Relaxed structures: RuPtNiAl3

In RuPtNiAl3, a fraction x of the Pt atoms was replaced by Co. Every composition used one cell of 12 atoms with 2 of these sites, and the atoms and the lattice relaxed.

RuPtNiAl3 (P4mm), relaxed in SOGGA11 (VASP):
{"group": "P4mm", "cell": {"a": 3.065, "c": 8.637}, "sites": [["Al", "1b", 0.5, 0.5, 0.1754], ["Al", "1b", 0.5, 0.5, 0.5014], ["Al", "1b", 0.5, 0.5, 0.8221], ["Ni", "1a", 0, 0, 0.3317], ["Pt", "1a", 0, 0, 0.007], ["Ru", "1a", 0, 0, 0.6624]]}

Ru2CoPtNi2Al6 (I4mm), spin-polarized, relaxed in PBEsol (our DFT code):
{"group": "I4mm", "cell": {"a": 4.207, "c": 17.107}, "sites": [["Al", "4b", 0, 0.5, 0.0871], ["Al", "4b", 0, 0.5, 0.2487], ["Al", "4b", 0, 0.5, 0.4139], ["Co", "2a", 0, 0, 0.0045], ["Ni", "2a", 0, 0, 0.1643], ["Ni", "2a", 0, 0, 0.666], ["Pt", "2a", 0, 0, 0.5032], ["Ru", "2a", 0, 0, 0.3305], ["Ru", "2a", 0, 0, 0.8319]]}

Ru2CoPtNi2Al6 (I4mm), spin-polarized, relaxed in SOGGA11 (VASP):
{"group": "I4mm", "cell": {"a": 4.265, "c": 17.361}, "sites": [["Al", "4b", 0, 0.5, 0.0854], ["Al", "4b", 0, 0.5, 0.2512], ["Al", "4b", 0, 0.5, 0.413], ["Co", "2a", 0, 0, 0.0038], ["Ni", "2a", 0, 0, 0.1643], ["Ni", "2a", 0, 0, 0.6665], ["Pt", "2a", 0, 0, 0.5025], ["Ru", "2a", 0, 0, 0.3308], ["Ru", "2a", 0, 0, 0.8328]]}

Ru2CoPtNi2Al6 (I4mm), spin-polarized, relaxed in HSE06 (our DFT code):
{"group": "I4mm", "cell": {"a": 4.223, "c": 17.19}, "sites": [["Al", "4b", 0, 0.5, 0.0874], ["Al", "4b", 0, 0.5, 0.2502], ["Al", "4b", 0, 0.5, 0.4125], ["Co", "2a", 0, 0, 0.0037], ["Ni", "2a", 0, 0, 0.1656], ["Ni", "2a", 0, 0, 0.6653], ["Pt", "2a", 0, 0, 0.5038], ["Ru", "2a", 0, 0, 0.3309], ["Ru", "2a", 0, 0, 0.8307]]}

RuCoNiAl3 (P4mm), relaxed in SOGGA11 (VASP):
{"group": "P4mm", "cell": {"a": 2.98, "c": 8.63}, "sites": [["Al", "1a", 0, 0, 0.1627], ["Al", "1a", 0, 0, 0.5032], ["Al", "1a", 0, 0, 0.8336], ["Co", "1b", 0.5, 0.5, 0.006], ["Ni", "1b", 0.5, 0.5, 0.3284], ["Ru", "1b", 0.5, 0.5, 0.666]]}
